Relaxed structures: Cd2Zn4SeS5

A uniaxial stress strained Cd2Zn4SeS5 along [001]. Positive strain is tensile. Indices refer to the conventional cell of the ordered crystal (P1). The atoms and the rest of the lattice relaxed, so that the only stress is the imposed one.

Cd2Zn4SeS5 (P1), relaxed in r2SCAN (our DFT code):
12
Lattice="3.4662 0.002 -5.9277 -6.8614 0.0019 0.0034 1.1119 6.449 1.9415" pbc="T T T"
Cd 2.581 0.004 -5.415
Zn 1.464 3.266 -3.461
S 1.29 5.615 -3.491
Se -0.809 2.38 -3.355
S -4.205 2.383 -1.631
Zn -4.234 0.02 -1.505
Zn 0.272 6.382 -1.517
Zn -2.051 3.261 -1.435
S -1.948 5.603 -1.404
Cd -5.442 3.245 0.4
S 1.506 5.764 0.362
S -1.005 2.531 0.504

Cd2Zn4SeS5 (P1), relaxed in PBEsol+D3 (SIESTA):
12
Lattice="3.4135 0.0027 -5.8258 -6.7439 -0.0006 0.011 1.093 6.346 1.9062" pbc="T T T"
Cd 2.532 0.009 -5.327
Zn 1.462 3.227 -3.403
S 1.268 5.528 -3.435
Se -0.782 2.333 -3.283
S -4.129 2.34 -1.598
Zn -4.165 0.024 -1.475
Zn 0.262 6.259 -1.493
Zn -2.021 3.221 -1.399
S -1.923 5.518 -1.381
Cd -5.337 3.185 0.398
S 1.477 5.665 0.363
S -0.972 2.489 0.496

Cd2Zn4SeS5 (P1), +1% uniaxial strain along [001], relaxed in r2SCAN (our DFT code):
12
Lattice="3.501 -0.0084 -5.9024 -6.9302 0.0231 0.0035 1.1033 6.4316 1.9328" pbc="T T T"
S 1.289 5.602 -3.475
Cd 3.704 6.423 -3.461
Zn 1.466 3.253 -3.445
Se -0.82 2.381 -3.341
S -4.25 2.395 -1.624
Zn -4.28 0.031 -1.5
Zn 0.253 6.366 -1.509
Zn -2.085 3.26 -1.43
S -1.98 5.602 -1.399
Cd -5.514 3.249 0.398
S 1.508 5.748 0.36
S -1.019 2.531 0.501

Cd2Zn4SeS5 (P1), +1% uniaxial strain along [001], relaxed in PBEsol (our DFT code):
12
Lattice="3.4719 -0.0111 -5.8593 -6.8786 0.0211 -0.0001 1.0978 6.3889 1.9238" pbc="T T T"
Zn 1.459 3.229 -3.418
S 1.284 5.563 -3.449
Cd 3.677 6.379 -3.431
Se -0.815 2.362 -3.318
S -4.222 2.376 -1.608
Zn -4.251 0.028 -1.49
Zn 0.25 6.318 -1.496
Zn -2.071 3.236 -1.418
S -1.968 5.563 -1.391
Cd -5.472 3.228 0.396
S 1.495 5.708 0.365
S -1.005 2.511 0.497

Cd2Zn4SeS5 (P1), +1% uniaxial strain along [001], relaxed in PBEsol+D3 (SIESTA):
12
Lattice="3.4505 -0.0085 -5.7991 -6.8118 0.0245 0.0143 1.0797 6.3251 1.8947" pbc="T T T"
Cd 2.55 -0.002 -5.31
Zn 1.464 3.211 -3.387
S 1.264 5.513 -3.421
Se -0.789 2.332 -3.261
S -4.173 2.354 -1.587
Zn -4.212 0.037 -1.469
Zn 0.236 6.236 -1.486
Zn -2.057 3.221 -1.392
S -1.96 5.519 -1.38
Cd -5.404 3.188 0.403
S 1.476 5.645 0.359
S -0.984 2.492 0.493

Cd2Zn4SeS5 (P1), +2% uniaxial strain along [001], relaxed in r2SCAN (our DFT code):
12
Lattice="3.5357 -0.0182 -5.8784 -6.9988 0.0433 0.0036 1.096 6.414 1.9244" pbc="T T T"
S 1.289 5.589 -3.461
Zn 1.469 3.239 -3.43
Cd 3.716 6.393 -3.448
Se -0.83 2.382 -3.327
S -4.295 2.406 -1.617
Zn -4.325 0.041 -1.495
Zn 0.235 6.35 -1.5
Zn -2.118 3.257 -1.425
S -2.011 5.599 -1.395
Cd -5.586 3.252 0.397
S 1.511 5.733 0.359
S -1.033 2.53 0.499

Cd2Zn4SeS5 (P1), +2% uniaxial strain along [001], relaxed in PBEsol (our DFT code):
12
Lattice="3.5063 -0.0211 -5.835 -6.9467 0.0417 -0.0001 1.09 6.3712 1.9155" pbc="T T T"
Zn 1.461 3.215 -3.403
S 1.285 5.549 -3.434
Cd 3.689 6.35 -3.418
Se -0.825 2.363 -3.304
S -4.267 2.387 -1.601
Zn -4.296 0.038 -1.485
Zn 0.231 6.302 -1.488
Zn -2.105 3.234 -1.414
S -2 5.561 -1.387
Cd -5.543 3.232 0.395
S 1.498 5.693 0.364
S -1.018 2.51 0.494

Cd2Zn4SeS5 (P1), +2% uniaxial strain along [001], relaxed in PBEsol+D3 (SIESTA):
12
Lattice="3.4842 -0.0193 -5.7709 -6.8793 0.0455 0.0141 1.0717 6.3057 1.8858" pbc="T T T"
Zn 1.466 3.194 -3.37
S 1.264 5.497 -3.404
Cd 3.639 6.29 -3.399
Se -0.799 2.333 -3.244
S -4.218 2.365 -1.579
Zn -4.258 0.047 -1.462
Zn 0.219 6.217 -1.477
Zn -2.091 3.22 -1.386
S -1.989 5.517 -1.374
Cd -5.477 3.191 0.401
S 1.48 5.628 0.358
S -0.998 2.49 0.489

Cd2Zn4SeS5 (P1), +3% uniaxial strain along [001], relaxed in r2SCAN (our DFT code):
12
Lattice="3.5705 -0.0275 -5.8555 -7.0674 0.0625 0.0038 1.0899 6.3959 1.9164" pbc="T T T"
Zn 1.472 3.225 -3.416
S 1.291 5.575 -3.448
Cd 3.729 6.363 -3.437
Se -0.839 2.382 -3.314
S -4.34 2.416 -1.61
Zn -4.37 0.051 -1.49
Zn 0.219 6.333 -1.493
Zn -2.15 3.254 -1.421
S -2.041 5.597 -1.392
Cd -5.657 3.254 0.395
S 1.516 5.718 0.358
S -1.047 2.529 0.496

Cd2Zn4SeS5 (P1), +3% uniaxial strain along [001], relaxed in PBEsol (our DFT code):
12
Lattice="3.5407 -0.0309 -5.8118 -7.0148 0.0617 -0.0001 1.0832 6.3532 1.9074" pbc="T T T"
Zn 1.465 3.201 -3.388
S 1.286 5.535 -3.42
Cd 3.702 6.32 -3.406
Se -0.835 2.364 -3.29
S -4.312 2.397 -1.594
Zn -4.341 0.048 -1.481
Zn 0.214 6.285 -1.481
Zn -2.137 3.23 -1.41
S -2.031 5.558 -1.383
Cd -5.614 3.235 0.393
S 1.501 5.678 0.363
S -1.032 2.51 0.492

Cd2Zn4SeS5 (P1), +3% uniaxial strain along [001], relaxed in PBEsol+D3 (SIESTA):
12
Lattice="3.5177 -0.0301 -5.7459 -6.9468 0.0666 0.0136 1.0639 6.2851 1.8779" pbc="T T T"
Zn 1.467 3.177 -3.353
S 1.265 5.481 -3.389
Cd 3.652 6.255 -3.385
Se -0.81 2.334 -3.23
S -4.261 2.376 -1.571
Zn -4.304 0.056 -1.457
Zn 0.198 6.198 -1.47
Zn -2.124 3.213 -1.381
S -2.02 5.512 -1.369
Cd -5.548 3.194 0.399
S 1.482 5.613 0.356
S -1.011 2.49 0.487

Cd2Zn4SeS5 (P1), +3% uniaxial strain along [001], other dimensions held, relaxed in r2SCAN (our DFT code):
12
Lattice="3.5702 0.0019 -5.9279 -7.0674 0.0019 0.0034 1.1454 6.4492 1.9416" pbc="T T T"
Zn 1.501 3.258 -3.461
S 1.339 5.623 -3.489
Cd 3.785 6.438 -3.477
Se -0.82 2.392 -3.356
S -4.32 2.394 -1.627
Zn -4.372 0.013 -1.509
Zn 0.275 6.38 -1.511
Zn -2.12 3.257 -1.436
S -1.995 5.614 -1.407
Cd -5.627 3.231 0.401
S 1.562 5.768 0.363
S -1.024 2.535 0.503

Cd2Zn4SeS5 (P1), +3% uniaxial strain along [001], other dimensions held, relaxed in PBEsol (our DFT code):
12
Lattice="3.5407 -0.0008 -5.8846 -7.0148 0 0 1.1396 6.4063 1.9325" pbc="T T T"
S 1.335 5.583 -3.462
Zn 1.494 3.234 -3.433
Cd 3.759 6.395 -3.448
Se -0.815 2.373 -3.334
S -4.292 2.375 -1.611
Zn -4.342 0.01 -1.499
Zn 0.271 6.332 -1.499
Zn -2.107 3.232 -1.425
S -1.983 5.575 -1.398
Cd -5.584 3.211 0.4
S 1.548 5.728 0.368
S -1.009 2.515 0.498

Cd2Zn4SeS5 (P1), +3% uniaxial strain along [001], other dimensions held, relaxed in PBEsol+D3 (SIESTA):
12
Lattice="3.5157 0.0022 -5.826 -6.9467 -0.0006 0.0112 1.1259 6.3458 1.9067" pbc="T T T"
Zn 1.498 3.213 -3.4
S 1.318 5.534 -3.431
Cd 3.712 6.341 -3.426
Se -0.789 2.35 -3.282
S -4.238 2.349 -1.594
Zn -4.305 0.01 -1.478
Zn 0.26 6.257 -1.488
Zn -2.092 3.216 -1.399
S -1.967 5.531 -1.385
Cd -5.518 3.171 0.398
S 1.533 5.671 0.363
S -0.988 2.496 0.494
